Relaxed structures: ScRuPtSn

Films of ScRuPtSn with (100) faces were cut to different thicknesses. Each has the bulk's composition, and bare surfaces. The in-plane lattice was held at the bulk's, and all atoms relaxed.

ScRuPtSn (I-4m2), relaxed in r2SCAN+SOC:
{"group": "I-4m2", "cell": {"a": 4.314, "c": 7.196}, "sites": [["Pt", "2c", 0, 0.5, 0.25], ["Ru", "2d", 0, 0.5, 0.75], ["Sc", "2a", 0, 0, 0], ["Sn", "2b", 0, 0, 0.5]]}

The (100) surface of ScRuPtSn (I-4m2), 4.3 Å film, relaxed in r2SCAN:
8
Lattice="4.3174 0 0 0 7.1919 0 0 0 15.1412" pbc="T T F"
Sn 2.159 0.025 6.263
Sc 2.159 3.422 6.381
Pt 0 1.558 6.699
Ru 0 5.783 6.768
Ru 2.159 2.187 8.373
Pt 2.159 5.154 8.442
Sc 0 7.018 8.76
Sn 0 3.621 8.879

The (100) surface of ScRuPtSn (I-4m2), 4.3 Å film, relaxed in PBEsol:
8
Lattice="4.2822 0 0 0 7.1782 0 0 0 15.1412" pbc="T T F"
Sn 2.141 0.01 6.258
Sc 2.141 3.448 6.377
Pt 0 1.551 6.689
Ru 0 5.758 6.803
Ru 2.141 2.169 8.338
Pt 2.141 5.14 8.452
Sc 0 7.037 8.764
Sn 0 3.599 8.883

The (100) surface of ScRuPtSn (I-4m2), 4.3 Å film, relaxed in r2SCAN+SOC:
8
Lattice="4.3135 0 0 0 7.1963 0 0 0 15.1412" pbc="T T F"
Sn 2.157 0.033 6.265
Sc 2.157 3.415 6.371
Pt 0 1.557 6.711
Ru 0 5.79 6.768
Ru 2.157 2.191 8.373
Pt 2.157 5.155 8.43
Sc 0 7.013 8.77
Sn 0 3.631 8.876

The (100) surface of ScRuPtSn (I-4m2), 6.4 Å film, relaxed in r2SCAN:
12
Lattice="4.3174 0 0 0 7.1919 0 0 0 17.2825" pbc="T T F"
Sn 2.159 7.16 6.195
Sc 2.159 3.574 6.447
Ru 0 5.531 6.626
Pt 0 1.653 6.68
Ru 2.159 1.96 8.641
Sn 0 3.646 8.641
Pt 2.159 5.385 8.641
Sc 0 7.111 8.641
Pt 0 1.653 10.603
Ru 0 5.531 10.657
Sc 2.159 3.574 10.835
Sn 2.159 7.16 11.087

The (100) surface of ScRuPtSn (I-4m2), 6.4 Å film, relaxed in PBEsol:
12
Lattice="4.2822 0 0 0 7.1782 0 0 0 17.2825" pbc="T T F"
Sn 2.141 7.149 6.228
Sc 2.141 3.583 6.449
Pt 0 1.662 6.681
Ru 0 5.509 6.657
Ru 2.141 1.931 8.641
Sn 0 3.621 8.641
Pt 2.141 5.364 8.641
Sc 0 7.113 8.641
Pt 0 1.662 10.601
Ru 0 5.509 10.625
Sc 2.141 3.583 10.834
Sn 2.141 7.149 11.054

The (100) surface of ScRuPtSn (I-4m2), 6.4 Å film, relaxed in r2SCAN+SOC:
12
Lattice="4.3135 0 0 0 7.1963 0 0 0 17.2825" pbc="T T F"
Sn 2.157 7.177 6.204
Sc 2.157 3.571 6.444
Ru 0 5.537 6.63
Pt 0 1.657 6.679
Ru 2.157 1.952 8.641
Sn 0 3.644 8.641
Pt 2.157 5.377 8.641
Sc 0 7.116 8.641
Pt 0 1.657 10.603
Ru 0 5.537 10.652
Sc 2.157 3.571 10.838
Sn 2.157 7.177 11.079

The (100) surface of ScRuPtSn (I-4m2), 8.6 Å film, relaxed in r2SCAN:
16
Lattice="4.3174 0 0 0 7.1919 0 0 0 19.4237" pbc="T T F"
Sn 2.159 7.152 6.184
Sc 2.159 3.661 6.427
Pt 0 1.573 6.647
Ru 0 5.555 6.669
Ru 2.159 1.855 8.543
Sn 0 3.6 8.551
Pt 2.159 5.418 8.661
Sc 0 7.146 8.696
Sc 2.159 3.55 10.728
Pt 0 1.822 10.763
Sn 2.159 0.004 10.873
Ru 0 5.451 10.88
Ru 2.159 1.959 12.754
Pt 2.159 5.169 12.777
Sc 0 0.065 12.996
Sn 0 3.556 13.24

The (100) surface of ScRuPtSn (I-4m2), 8.6 Å film, relaxed in PBEsol:
16
Lattice="4.2822 0 0 0 7.1782 0 0 0 19.4237" pbc="T T F"
Sn 2.141 7.139 6.216
Sc 2.141 3.655 6.443
Pt 0 1.589 6.67
Ru 0 5.536 6.699
Ru 2.141 1.843 8.559
Sn 0 3.592 8.575
Pt 2.141 5.402 8.662
Sc 0 7.136 8.701
Sc 2.141 3.547 10.723
Sn 2.141 0.002 10.849
Pt 0 1.813 10.762
Ru 0 5.432 10.865
Ru 2.141 1.947 12.724
Pt 2.141 5.178 12.754
Sc 0 0.066 12.981
Sn 0 3.55 13.207

The (100) surface of ScRuPtSn (I-4m2), 8.6 Å film, relaxed in r2SCAN+SOC:
16
Lattice="4.3135 0 0 0 7.1963 0 0 0 19.4237" pbc="T T F"
Sn 2.157 7.17 6.19
Sc 2.157 3.644 6.428
Pt 0 1.583 6.653
Ru 0 5.563 6.67
Ru 2.157 1.849 8.558
Sn 0 3.603 8.553
Pt 2.157 5.418 8.654
Sc 0 7.152 8.699
Sc 2.157 3.554 10.725
Pt 0 1.82 10.77
Sn 2.157 0.005 10.871
Ru 0 5.447 10.865
Ru 2.157 1.965 12.754
Pt 2.157 5.181 12.771
Sc 0 0.046 12.996
Sn 0 3.571 13.233

The (100) surface of ScRuPtSn (I-4m2), 10.7 Å film, relaxed in r2SCAN:
20
Lattice="4.3174 0 0 0 7.1919 0 0 0 21.565" pbc="T T F"
Sn 2.159 7.166 6.199
Sc 2.159 3.641 6.396
Pt 0 1.597 6.648
Ru 0 5.551 6.647
Sn 0 3.594 8.541
Ru 2.159 1.87 8.589
Pt 2.159 5.373 8.652
Sc 0 7.151 8.673
Sn 2.159 0.03 10.782
Pt 0 1.859 10.782
Sc 2.159 3.58 10.782
Ru 0 5.352 10.782
Pt 2.159 5.373 12.913
Sc 0 7.151 12.892
Ru 2.159 1.87 12.976
Sn 0 3.594 13.024
Pt 0 1.597 14.917
Ru 0 5.551 14.918
Sc 2.159 3.641 15.169
Sn 2.159 7.166 15.366

The (100) surface of ScRuPtSn (I-4m2), 10.7 Å film, relaxed in PBEsol:
20
Lattice="4.2822 0 0 0 7.1782 0 0 0 21.565" pbc="T T F"
Sn 2.141 7.148 6.24
Sc 2.141 3.647 6.42
Pt 0 1.608 6.677
Ru 0 5.531 6.693
Ru 2.141 1.857 8.606
Sn 0 3.582 8.571
Pt 2.141 5.362 8.667
Sc 0 7.142 8.69
Sn 2.141 0.029 10.782
Pt 0 1.851 10.782
Sc 2.141 3.573 10.782
Ru 0 5.343 10.782
Pt 2.141 5.362 12.898
Sc 0 7.142 12.875
Ru 2.141 1.857 12.959
Sn 0 3.582 12.994
Pt 0 1.608 14.888
Ru 0 5.531 14.872
Sc 2.141 3.647 15.145
Sn 2.141 7.148 15.325

The (100) surface of ScRuPtSn (I-4m2), 10.7 Å film, relaxed in r2SCAN+SOC:
20
Lattice="4.3135 0 0 0 7.1963 0 0 0 21.565" pbc="T T F"
Sn 2.157 7.182 6.206
Sc 2.157 3.624 6.396
Pt 0 1.605 6.651
Ru 0 5.56 6.65
Sn 0 3.598 8.543
Ru 2.157 1.869 8.597
Pt 2.157 5.373 8.649
Sc 0 7.156 8.677
Sn 2.157 0.026 10.782
Pt 0 1.862 10.782
Sc 2.157 3.585 10.782
Ru 0 5.352 10.782
Pt 2.157 5.373 12.916
Sc 0 7.156 12.888
Ru 2.157 1.869 12.968
Sn 0 3.598 13.022
Pt 0 1.605 14.914
Ru 0 5.56 14.915
Sc 2.157 3.624 15.169
Sn 2.157 7.182 15.359
